Monoclinic Sn2Ge3SeTe4 from first principles

The starting structure is that of GeTe (R3m), with 1/5 of the Te replaced by Se and 2/5 of the Ge replaced by Sn in one ordered arrangement.

PBEsol: plane-wave DFT (GPAW), gave the structure
HSE06: hybrid DFT (VASP), at the PBEsol geometry
PET-OMAD-S: machine-learned potential, relaxed for itself
r2SCAN: meta-GGA DFT (VASP), at the PBEsol geometry

Computing times, on virtual CPUs of a shared server
Method | k-points | One run
PBEsol (GPAW) | 6×4×6 | 5.1 min on 6 CPUs
r2SCAN (VASP) | 6×4×6 | not given
HSE06 (VASP) | 3×2×3 | not given
PET-OMAD-S | n/a | under 1 s on 1 CPU
One run is the wall time to compute the 10-atom cell from scratch, at fixed geometry with those k-points, plus any analysis of its bands, orbitals and charges, which differs between methods.

Spin-orbit coupling is left out of the properties listed below, though the crystal holds Te.

The crystal is monoclinic (Cm). Its primitive cell in POSCAR format:
Sn2Ge3SeTe4
1.0
0 4.2192 0
-1.4581 0 5.9108
11.1098 -2.1096 -0.4277
Ge Se Sn Te
3 1 2 4
Direct
0.6058 0.5751 0.2116
0.408 0.3988 0.816
0.2052 0.2087 0.4105
0.608 0.1552 0.2161
0.017 0.0312 0.034
0.8055 0.809 0.6109
0.796 0.3105 0.592
0.4058 0.9266 0.8117
0.1939 0.7176 0.3879
0.9967 0.5142 0.9934

The polar vibrations of monochalcogenides of Ge, Sn or Pb are sensitive to the pseudopotential, the basis and, with a narrow gap or none, the k-mesh. Under one functional, two programs can differ on them by tens of cm⁻¹, and even on whether the cell is stable, so a difference between methods needn't come from the functional. At 0 K, local-orbital PBE in the program CP2K finds no imaginary vibration at the zone centre.

Band gap (eV): PBEsol gives 0.09, HSE06 gives 0.32, r2SCAN gives 0.23
Formation energy (eV/atom): PBEsol gives −0.184, PET-OMAD-S gives −0.190
Volume per atom (Å³): PBEsol gives 27.44, PET-OMAD-S gives 27.51
Bulk modulus (GPa): PET-OMAD-S gives 37
Shear modulus (GPa): PET-OMAD-S gives 22
Debye temperature from elasticity (K): PET-OMAD-S gives 204
Highest TO phonon at Γ (cm⁻¹): PET-OMAD-S gives 164

Local-orbital PBE in the program CP2K disagrees on the volume per atom, giving 30.31 Å³.